Relaxed structures: Sc3AlSi2

In Sc3AlSi2, a fraction x of the Al atoms was replaced by Ga. Every composition used one cell of 12 atoms with 2 of these sites, and the atoms and the lattice relaxed.

Sc3AlSi2 (Immm), relaxed in vdW-DF3-opt2 (Quantum ESPRESSO):
{"group": "Immm", "cell": {"a": 3.862, "b": 4.053, "c": 14.263}, "sites": [["Al", "2c", 0, 0, 0.5], ["Sc", "2a", 0, 0, 0], ["Sc", "4j", 0, 0.5, 0.3257], ["Si", "4j", 0, 0.5, 0.1335]]}

Sc3AlSi2 (Immm), relaxed in r2SCAN+D3(BJ)-ATM (our DFT code):
{"group": "Immm", "cell": {"a": 3.85, "b": 4.057, "c": 14.231}, "sites": [["Al", "2c", 0, 0, 0.5], ["Sc", "2a", 0, 0, 0], ["Sc", "4j", 0, 0.5, 0.3256], ["Si", "4j", 0, 0.5, 0.1327]]}

Sc6AlGaSi4 (C2/m), relaxed in PBEsol (our DFT code):
{"group": "C2/m", "cell": {"a": 5.55, "b": 14.212, "c": 5.549, "beta": 92.64}, "sites": [["Al", "2b", 0, 0.5, 0], ["Ga", "2c", 0, 0, 0.5], ["Sc", "2a", 0, 0, 0], ["Sc", "2d", 0, 0.5, 0.5], ["Sc", "8j", 0.2466, 0.1743, 0.2531], ["Si", "8j", 0.2451, 0.3662, 0.2451]]}

Sc6AlGaSi4 (C2/m), relaxed in vdW-DF3-opt2 (Quantum ESPRESSO):
{"group": "C2/m", "cell": {"a": 5.576, "b": 14.29, "c": 5.576, "beta": 92.34}, "sites": [["Al", "2b", 0, 0.5, 0], ["Ga", "2c", 0, 0, 0.5], ["Sc", "2a", 0, 0, 0], ["Sc", "2d", 0, 0.5, 0.5], ["Sc", "8j", 0.246, 0.174, 0.2536], ["Si", "8j", 0.2443, 0.3653, 0.2444]]}

Sc6AlGaSi4 (C2/m), relaxed in r2SCAN+D3(BJ)-ATM (our DFT code):
{"group": "C2/m", "cell": {"a": 5.574, "b": 14.26, "c": 5.574, "beta": 92.57}, "sites": [["Al", "2b", 0, 0.5, 0], ["Ga", "2c", 0, 0, 0.5], ["Sc", "2a", 0, 0, 0], ["Sc", "2d", 0, 0.5, 0.5], ["Sc", "8j", 0.2468, 0.1743, 0.253], ["Si", "8j", 0.2448, 0.3662, 0.2448]]}

Sc6AlGaSi4 (C2/m), relaxed in HSE06 (our DFT code):
{"group": "C2/m", "cell": {"a": 5.589, "b": 14.333, "c": 5.589, "beta": 92.35}, "sites": [["Al", "2b", 0, 0.5, 0], ["Ga", "2c", 0, 0, 0.5], ["Sc", "2a", 0, 0, 0], ["Sc", "2d", 0, 0.5, 0.5], ["Sc", "8j", 0.2472, 0.175, 0.2526], ["Si", "8j", 0.245, 0.3663, 0.2452]]}

Sc3GaSi2 (Immm), relaxed in r2SCAN (our DFT code):
{"group": "Immm", "cell": {"a": 3.871, "b": 4.017, "c": 14.359}, "sites": [["Ga", "2c", 0, 0, 0.5], ["Sc", "2a", 0, 0, 0], ["Sc", "4j", 0, 0.5, 0.3258], ["Si", "4j", 0, 0.5, 0.1348]]}

Sc3GaSi2 (Immm), relaxed in PBEsol (our DFT code):
{"group": "Immm", "cell": {"a": 3.826, "b": 3.992, "c": 14.233}, "sites": [["Ga", "2c", 0, 0, 0.5], ["Sc", "2a", 0, 0, 0], ["Sc", "4j", 0, 0.5, 0.3259], ["Si", "4j", 0, 0.5, 0.1347]]}

Sc3GaSi2 (Immm), relaxed in vdW-DF3-opt2 (Quantum ESPRESSO):
{"group": "Immm", "cell": {"a": 3.859, "b": 3.995, "c": 14.324}, "sites": [["Ga", "2c", 0, 0, 0.5], ["Sc", "2a", 0, 0, 0], ["Sc", "4j", 0, 0.5, 0.3261], ["Si", "4j", 0, 0.5, 0.1358]]}

Sc3GaSi2 (Immm), relaxed in r2SCAN+D3(BJ)-ATM (our DFT code):
{"group": "Immm", "cell": {"a": 3.851, "b": 4.002, "c": 14.293}, "sites": [["Ga", "2c", 0, 0, 0.5], ["Sc", "2a", 0, 0, 0], ["Sc", "4j", 0, 0.5, 0.3258], ["Si", "4j", 0, 0.5, 0.1348]]}

Sc3GaSi2 (Immm), relaxed in HSE06 (our DFT code):
{"group": "Immm", "cell": {"a": 3.87, "b": 4.009, "c": 14.372}, "sites": [["Ga", "2c", 0, 0, 0.5], ["Sc", "2a", 0, 0, 0], ["Sc", "4j", 0, 0.5, 0.3251], ["Si", "4j", 0, 0.5, 0.1347]]}
